Relaxed structures: Cd4HfSnO8

In Cd4HfSnO8, every Cd atom was replaced by Mg, Zn or Ge. Each began in the structure of Cd4HfSnO8, and the atoms and the lattice relaxed within its symmetry.

Cd4HfSnO8 (P2/m), relaxed in PBEsol (VASP):
{"group": "P2/m", "cell": {"a": 5.543, "b": 3.202, "c": 10.091, "beta": 91.01}, "sites": [["Cd", "2n", 0.0542, 0.5, 0.6799], ["Cd", "2n", 0.4465, 0.5, 0.1753], ["Hf", "1g", 0.5, 0, 0.5], ["O", "2m", 0.142, 0, 0.1906], ["O", "2m", 0.3577, 0, 0.6902], ["O", "2n", 0.236, 0.5, 0.9606], ["O", "2n", 0.2698, 0.5, 0.4555], ["Sn", "1a", 0, 0, 0]]}

Mg4HfSnO8 (P2/m), relaxed in r2SCAN (VASP):
{"group": "P2/m", "cell": {"a": 5.133, "b": 3.076, "c": 9.874, "beta": 90.4}, "sites": [["Hf", "1g", 0.5, 0, 0.5], ["Mg", "2n", 0.0168, 0.5, 0.7141], ["Mg", "2n", 0.4837, 0.5, 0.2116], ["O", "2m", 0.2241, 0, 0.1749], ["O", "2m", 0.2766, 0, 0.6757], ["O", "2n", 0.2085, 0.5, 0.911], ["O", "2n", 0.2908, 0.5, 0.4112], ["Sn", "1a", 0, 0, 0]]}

Ge4HfSnO8 (P2/m), relaxed in r2SCAN (VASP):
{"group": "P2/m", "cell": {"a": 7.122, "b": 3.122, "c": 9.083, "beta": 90.03}, "sites": [["Ge", "2n", 0.0893, 0.5, 0.3274], ["Ge", "2n", 0.4106, 0.5, 0.83], ["Hf", "1g", 0.5, 0, 0.5], ["O", "2m", 0.1485, 0, 0.1983], ["O", "2m", 0.3552, 0, 0.7014], ["O", "2n", 0.1575, 0.5, 0.916], ["O", "2n", 0.3404, 0.5, 0.4178], ["Sn", "1a", 0, 0, 0]]}

Zn4HfSnO8 (P2/m), held on the lattice of Cd4HfSnO8, relaxed in r2SCAN (VASP):
{"group": "P2/m", "cell": {"a": 5.571, "b": 3.208, "c": 10.087, "beta": 90.9}, "sites": [["Hf", "1g", 0.5, 0, 0.5], ["O", "2m", 0.1974, 0, 0.6194], ["O", "2m", 0.3055, 0, 0.12], ["O", "2n", 0.1456, 0.5, 0.881], ["O", "2n", 0.3519, 0.5, 0.3835], ["Sn", "1a", 0, 0, 0], ["Zn", "2n", 0.0156, 0.5, 0.6713], ["Zn", "2n", 0.485, 0.5, 0.1707]]}

Zn4HfSnO8 (P2/m), held on the lattice of Cd4HfSnO8, relaxed in PBEsol (VASP):
{"group": "P2/m", "cell": {"a": 5.543, "b": 3.201, "c": 10.091, "beta": 91.01}, "sites": [["Hf", "1g", 0.5, 0, 0.5], ["O", "2m", 0.197, 0, 0.619], ["O", "2m", 0.3069, 0, 0.1206], ["O", "2n", 0.1459, 0.5, 0.8797], ["O", "2n", 0.3516, 0.5, 0.3836], ["Sn", "1a", 0, 0, 0], ["Zn", "2n", 0.0153, 0.5, 0.6711], ["Zn", "2n", 0.486, 0.5, 0.1709]]}
